Relaxed structures: PdP2

Films of PdP2 with (001) faces were cut to different thicknesses. Each has the bulk's composition, and bare surfaces. The in-plane lattice was held at the bulk's, and all atoms relaxed.

The (001) surface of PdP2 (C2/c), 5.0 Å film, relaxed in PBEsol (GPAW):
6
Lattice="4.4805 0.0002 0 -0.6559 4.4322 0 0 0 17.1225" pbc="T T F"
P 0.849 2.261 6.744
Pd 2.989 3.093 7.392
P 0.511 0.56 8.088
P 1.427 3.636 9.035
Pd -0.255 2.025 9.731
P 3.06 4.219 10.378

The (001) surface of PdP2 (C2/c), 7.5 Å film, relaxed in PBEsol (GPAW):
9
Lattice="4.4805 0.0002 0 -0.6559 4.4322 0 0 0 19.6064" pbc="T T F"
P 0.849 2.105 6.708
Pd 3.02 3.048 7.471
P 0.438 0.496 8.088
P 1.378 3.626 8.932
Pd -0.115 2.032 9.803
P 2.872 0.439 10.674
P 3.813 3.569 11.518
Pd 1.23 1.017 12.135
P 3.402 1.96 12.899

The (001) surface of PdP2 (C2/c), 9.9 Å film, relaxed in PBEsol (GPAW):
12
Lattice="4.4805 0.0002 0 -0.6559 4.4322 0 0 0 22.0904" pbc="T T F"
P 0.893 2.118 6.709
Pd 3.078 3.025 7.48
P 0.479 0.518 8.11
P 1.434 3.646 8.946
Pd -0.07 2.035 9.869
P 2.894 0.475 10.606
P 3.775 3.581 11.484
Pd 1.272 0.877 12.221
P 2.646 2.601 13.144
P 4.171 1.198 13.98
Pd 1.79 4.136 14.61
P 1.214 1.842 15.381

The (001) surface of PdP2 (C2/c), 12.4 Å film, relaxed in PBEsol (GPAW):
15
Lattice="4.4805 0.0002 0 -0.6559 4.4322 0 0 0 24.5743" pbc="T T F"
P 0.873 2.106 6.705
Pd 3.047 3.018 7.467
P 0.463 0.495 8.11
P 1.414 3.638 8.95
Pd -0.076 2.012 9.859
P 2.883 0.459 10.621
P 3.76 3.539 11.474
Pd 1.276 0.832 12.287
P 2.616 2.558 13.101
P 4.149 1.206 13.954
Pd 1.972 4.085 14.716
P 0.482 2.459 15.624
P 2.089 1.17 16.464
Pd 3.33 3.079 17.107
P 1.023 3.99 17.869
